Relaxed structures: Cd2MgSe3

In Cd2MgSe3, every Se atom was replaced by S or Te. Each began in the structure of Cd2MgSe3, and the atoms and the lattice relaxed within its symmetry.

Cd2MgS3 (I-4m2), held on the lattice of Cd2MgSe3, relaxed in PBEsol (VASP):
{"group": "I-4m2", "cell": {"a": 4.282, "c": 18.004}, "sites": [["Cd", "4e", 0, 0, 0.1648], ["Mg", "2b", 0, 0, 0.5], ["S", "2c", 0, 0.5, 0.25], ["S", "4f", 0, 0.5, 0.5794]]}
